Relaxed structures: BaMgAg2In2

The amount of Pb in BaMgAg2In2 was varied, by putting it in place of one In atom in cells of 24 and 12 atoms. In each cell the atoms and the lattice relaxed.

BaMgAg2In2 (P-3m1), relaxed in PBEsol (our DFT code):
{"group": "P-3m1", "cell": {"a": 4.728, "c": 7.959}, "sites": [["Ag", "2d", "1/3", "2/3", 0.3457], ["Ba", "1a", 0, 0, 0], ["In", "2d", "1/3", "2/3", 0.7081], ["Mg", "1b", 0, 0, 0.5]]}

BaMgAg2In2 (P-3m1), relaxed in LDA (GPAW):
{"group": "P-3m1", "cell": {"a": 4.652, "c": 7.891}, "sites": [["Ag", "2d", "1/3", "2/3", 0.3477], ["Ba", "1a", 0, 0, 0], ["In", "2d", "1/3", "2/3", 0.7088], ["Mg", "1b", 0, 0, 0.5]]}

BaMgAg2In2 (P-3m1), relaxed in r2SCAN+SOC (our DFT code):
{"group": "P-3m1", "cell": {"a": 4.768, "c": 8.105}, "sites": [["Ag", "2d", "1/3", "2/3", 0.3458], ["Ba", "1a", 0, 0, 0], ["In", "2d", "1/3", "2/3", 0.7033], ["Mg", "1b", 0, 0, 0.5]]}

BaMgAg2In2 (P-3m1), relaxed in HSE06 (our DFT code):
{"group": "P-3m1", "cell": {"a": 4.805, "c": 8.116}, "sites": [["Ag", "2d", "1/3", "2/3", 0.3444], ["Ba", "1a", 0, 0, 0], ["In", "2d", "1/3", "2/3", 0.703], ["Mg", "1b", 0, 0, 0.5]]}

Pb substituting for In in BaMgAg2In2 (P-3m1), 12.5% Pb, relaxed in r2SCAN (our DFT code):
24
Lattice="-4.771 0.0055 -8.1232 4.771 0.0055 -8.1232 4.771 -8.2729 0.0057" pbc="T T T"
Ag 2.384 -1.361 -13.469
Ag 4.771 -5.506 -13.331
Mg 4.771 -8.253 -12.184
Mg 2.392 -4.137 -12.172
Ag 2.365 -6.902 -10.99
Ag 0 -2.756 -10.878
In -2.384 -1.374 -10.558
In 2.384 -1.374 -10.558
In 0 -5.512 -10.55
Pb 4.771 -5.512 -10.311
Ba -2.354 -4.113 -8.092
Ba 2.354 -4.113 -8.092
Ba 0 -0.032 -8.133
In 2.389 -6.89 -5.765
In 7.153 -6.89 -5.765
In 4.771 -2.75 -5.674
In 0 -2.746 -5.723
Ag 4.771 -5.511 -5.341
Ag 2.387 -1.366 -5.345
Mg 4.771 -8.264 -4.07
Mg 2.379 -4.143 -4.049
Ag 2.406 -6.908 -2.867
Ag 0 -2.734 -2.835
Ba 0 -0.001 -0.01

Pb substituting for In in BaMgAg2In2 (P-3m1), 12.5% Pb, relaxed in PBEsol (our DFT code):
24
Lattice="-4.7283 0.0066 -7.9713 4.7283 0.0066 -7.9713 4.7283 -8.1984 0.0068" pbc="T T T"
Ag 2.363 -1.342 -13.214
Ag 4.728 -5.458 -13.052
Mg 4.728 -8.185 -11.96
Mg 2.365 -4.095 -11.942
Ag 2.352 -6.833 -10.801
Ag 0 -2.731 -10.674
In 0 -5.466 -10.316
In -2.366 -1.355 -10.326
In 2.366 -1.355 -10.326
Pb 4.728 -5.465 -10.063
Ba 0 -0.049 -7.978
Ba -2.322 -4.064 -7.939
Ba 2.322 -4.064 -7.939
In 2.362 -6.822 -5.708
In 7.095 -6.822 -5.708
In 0 -2.727 -5.636
In 4.728 -2.727 -5.605
Ag 4.728 -5.465 -5.241
Ag 2.365 -1.349 -5.243
Mg 4.728 -8.189 -4.001
Mg 2.364 -4.101 -3.971
Ag 2.377 -6.84 -2.829
Ag 0 -2.719 -2.771
Ba 0 -0.005 -0.017

Pb substituting for In in BaMgAg2In2 (P-3m1), 12.5% Pb, relaxed in r2SCAN+SOC (our DFT code):
24
Lattice="-4.7677 0.0043 -8.1159 4.7677 0.0043 -8.1159 4.7677 -8.2684 0.0045" pbc="T T T"
Ag 2.382 -1.363 -13.462
Ag 4.768 -5.504 -13.319
Mg 4.768 -8.251 -12.177
Mg 2.39 -4.137 -12.166
Ag 2.362 -6.901 -10.976
Ag 0 -2.756 -10.876
In -2.382 -1.375 -10.551
In 2.382 -1.375 -10.551
In 0 -5.509 -10.541
Pb 4.768 -5.508 -10.29
Ba -2.353 -4.115 -8.087
Ba 2.353 -4.115 -8.087
Ba 0 -0.031 -8.124
In 2.386 -6.887 -5.756
In 7.149 -6.887 -5.756
In 4.768 -2.751 -5.676
In 0 -2.746 -5.715
Ag 4.768 -5.508 -5.338
Ag 2.386 -1.367 -5.346
Mg 4.768 -8.26 -4.07
Mg 2.378 -4.141 -4.05
Ag 2.405 -6.905 -2.86
Ag 0 -2.732 -2.83
Ba 0 0.001 -0.008

Pb substituting for In in BaMgAg2In2 (P-3m1), 12.5% Pb, relaxed in HSE06 (our DFT code):
24
Lattice="-4.8031 0.006 -8.1291 4.8031 0.006 -8.1291 4.8031 -8.3297 0.0062" pbc="T T T"
Ag 2.401 -1.368 -13.508
Ag 4.803 -5.543 -13.326
Mg 4.803 -8.303 -12.185
Mg 2.414 -4.168 -12.179
Ag 2.39 -6.944 -10.975
Ag 0 -2.775 -10.854
In 0 -5.552 -10.576
In -2.403 -1.382 -10.581
In 2.403 -1.382 -10.581
Pb 4.803 -5.55 -10.297
Ba -2.37 -4.141 -8.099
Ba 2.37 -4.141 -8.099
Ba 0 -0.032 -8.142
In 2.404 -6.936 -5.768
In 7.203 -6.936 -5.768
In 0 -2.767 -5.732
In 4.803 -2.766 -5.664
Ag 4.803 -5.546 -5.38
Ag 2.402 -1.374 -5.379
Mg 4.803 -8.321 -4.075
Mg 2.389 -4.174 -4.049
Ag 2.413 -6.95 -2.846
Ag 0 -2.766 -2.82
Ba 0 -0.001 -0.011

Pb substituting for In in BaMgAg2In2 (P-3m1), 25% Pb, relaxed in r2SCAN (our DFT code):
12
Lattice="4.7471 0 0 -2.3735 4.1111 0 0 0 16.5146" pbc="T T T"
In 2.374 1.37 2.235
Ag 0 2.741 3.054
Mg 0 0 4.121
Ag 2.374 1.37 5.125
Pb 0 2.741 6.047
Ba 0 0 8.32
In 2.374 1.37 10.716
Ag 0 2.741 11.172
Mg 0 0 12.392
Ag 2.374 1.37 13.606
In 0 2.741 14.067
Ba 0 0 16.49

Pb substituting for In in BaMgAg2In2 (P-3m1), 25% Pb, relaxed in PBEsol (our DFT code):
12
Lattice="4.7114 0 0 -2.3557 4.0802 0 0 0 16.1571" pbc="T T T"
In 2.356 1.36 2.169
Ag 0 2.72 2.952
Mg 0 0 4.015
Ag 2.356 1.36 5.043
Pb 0 2.72 5.931
Ba 0 0 8.145
In 2.356 1.36 10.459
Ag 0 2.72 10.914
Mg 0 0 12.128
Ag 2.356 1.36 13.337
In 0 2.72 13.798
Ba 0 0 16.13

Pb substituting for In in BaMgAg2In2 (P-3m1), 25% Pb, relaxed in LDA (GPAW):
12
Lattice="4.6497 0 0 -2.3249 4.0268 0 0 0 15.9238" pbc="T T T"
In 2.325 1.342 2.179
Ag 0 2.685 2.859
Mg 0 0 3.945
Ag 2.325 1.342 5.013
Pb 0 2.685 5.821
Ba 0 0 8.025
In 2.325 1.342 10.314
Ag 0 2.685 10.742
Mg 0 0 11.954
Ag 2.325 1.342 13.158
In 0 2.685 13.593
Ba 0 0 15.903

Pb substituting for In in BaMgAg2In2 (P-3m1), 25% Pb, relaxed in r2SCAN+SOC (our DFT code):
12
Lattice="4.7486 0 0 -2.3743 4.1124 0 0 0 16.4585" pbc="T T T"
In 2.374 1.371 2.249
Ag 0 2.742 3.015
Mg 0 0 4.1
Ag 2.374 1.371 5.132
Pb 0 2.742 6.036
Ba 0 0 8.281
In 2.374 1.371 10.679
Ag 0 2.742 11.117
Mg 0 0 12.347
Ag 2.374 1.371 13.57
In 0 2.742 14.012
Ba 0 0 16.442

Pb substituting for In in BaMgAg2In2 (P-3m1), 25% Pb, relaxed in HSE06 (our DFT code):
12
Lattice="4.7715 0 0 -2.3857 4.1322 0 0 0 16.5887" pbc="T T T"
In 2.386 1.377 2.211
Ag 0 2.755 3.115
Mg 0 0 4.166
Ag 2.386 1.377 5.128
Pb 0 2.755 6.09
Ba 0 0 8.348
In 2.386 1.377 10.765
Ag 0 2.755 11.214
Mg 0 0 12.442
Ag 2.386 1.377 13.668
In 0 2.755 14.123
Ba 0 0 16.555
